Orthorhombic MnFe2Pt2Ni7 from first principles

The starting structure is that of Ni3Fe (Pm-3m), with 1/3 of the Fe replaced by Mn and 2/9 of the Ni replaced by Pt in one ordered arrangement.

Method
We optimised the atoms and lattice with plane-wave PBE in VASP, keeping the symmetry. For comparison we relaxed it with the machine-learned potential PET-OMat-S.

Computing times, on virtual CPUs of a shared server
Method | k-points | One run
PBE (VASP) | 9×9×3 | 3.6 min on 16 CPUs
PET-OMat-S | n/a | under 1 s on 1 CPU
One run is the wall time to compute the 12-atom cell from scratch, at fixed geometry with those k-points, plus any analysis of its bands, orbitals and charges, which differs between methods.

The density of states is a broadened average over interpolated bands, and can be 20% or more from the value at the Fermi level itself. The formation energy's elemental references include antiferromagnetic fcc Mn. The spins were started parallel, and another order may lie lower. The k-mesh alone can make changes of about 3% in the density of states, so its trend here is hardly resolved.

Structure
data_MnFe2Pt2Ni7
_symmetry_space_group_name_H-M 'Pmmm'
_symmetry_Int_Tables_number 47
_cell_length_a 3.647
_cell_length_b 3.663
_cell_length_c 10.892
_cell_angle_alpha 90
_cell_angle_beta 90
_cell_angle_gamma 90
loop_
_atom_site_label
_atom_site_fract_x
_atom_site_fract_y
_atom_site_fract_z
Mn1 0 0 0
Fe1 0 0 0.3431
Ni1 0.5 0.5 0.3431
Ni2 0.5 0 0.1759
Ni3 0.5 0.5 0
Ni4 0 0.5 0.5
Ni5 0.5 0 0.5
Pt1 0 0.5 0.1738

Properties
Formation energy (eV/atom): PBE gives −0.164, PET-OMat-S gives −0.164
Spin moment per atom (μB): PBE gives 1.20
Volume per atom (Å³): PBE gives 12.13, PET-OMat-S gives 12.03
Bulk modulus (GPa): PET-OMat-S gives 172
Density of states within 0.4 eV of E_F (states/eV per atom): PBE gives 0.87

It has no band gap in PBE, and the states at the Fermi level are mainly Ni d.

Stability
At 0 K, PET-OMat-S finds no imaginary vibration in a supercell of 48 atoms.